InGaTeS (Cm)

InGaTeS was modelled from Ga2TeS (R3m; itself made from GaS by substitution) by replacing 50% of the Ga by In in an ordered pattern, then rearranging the In and Ga atoms into a pattern of space group Cm.

The geometry is from HSE06+D3 (VASP, 450 eV cutoff) under symmetry constraints. Single-point runs followed with G0W0@PBEsol (VASP).

Computing times, on virtual CPUs of a shared Intel Xeon server
Method | k-points | One run
HSE06+D3 (VASP) | 2×2×2 | not given
r2SCAN+D3(BJ) (VASP) | 4×4×4 | not given
mBJ (VASP) | 4×4×4 | not given
TASK (GPAW) | 4×4×4 | 11 min on 6 CPUs
M06-2X (VASP) | 2×2×2 | not given
G0W0@PBEsol (VASP) | 2×2×2 | not given
One run is the wall time to compute the 16-atom cell from scratch, at fixed geometry with those k-points, plus any analysis of its bands, orbitals and charges, which differs between methods. Semilocal runs correct the energies, forces and stresses of HSE06+D3 (VASP) for a coarse k-mesh, and a single run's time leaves them out.

The G0W0@PBEsol gap is rough, as its basis and k-mesh aren't fully converged. Spin-orbit coupling is left out of the properties listed below, though the crystal holds Te. HSE06+D3 (VASP): In tests on layered crystals, this functional mostly had a layer's own lattice within 1%, but put the layers 2 to 3% too far apart. The HSE06+D3 k-mesh is coarse, which can put its gap about 0.05 eV off. In HSE06+D3 another ordering, of space group R3m, lies 50 meV/atom lower.

The crystal is monoclinic, Cm (No. 8), with a = 13.775 Å, b = 7.963 Å, c = 9.633 Å, β = 118.2°. Its sites are S 4b (0.0070, 0.234, 0.282), 2a (0.2544, 0, 0.270), 2a (0.7696, 0, 0.285); In 4b (0.2069, 0.246, 0.867), 2a (0.4484, 0, 0.853), 2a (0.5578, 0, 0.175); Ga 2a (0.9539, 0, 0.861), 4b (0.3092, 0.253, 0.174), 2a (0.0499, 0, 0.157); Te 4b (0.4795, 0.262, 0.692), 2a (0.2227, 0, 0.674), 2a (0.7382, 0, 0.696).

Property | Method and value
Band gap (eV) | HSE06+D3 gives 0.95, G0W0@PBEsol gives 0.81
Volume per atom (Å³) | HSE06+D3 gives 29.10

M06-2X typically makes a semiconductor's gap 2.3 eV too wide. The hybrid M06-2X in the program VASP disagrees on the band gap, giving 3.34 eV. Rev-vdW-DF2 in the program VASP disagrees on the band gap, giving 0.27 eV.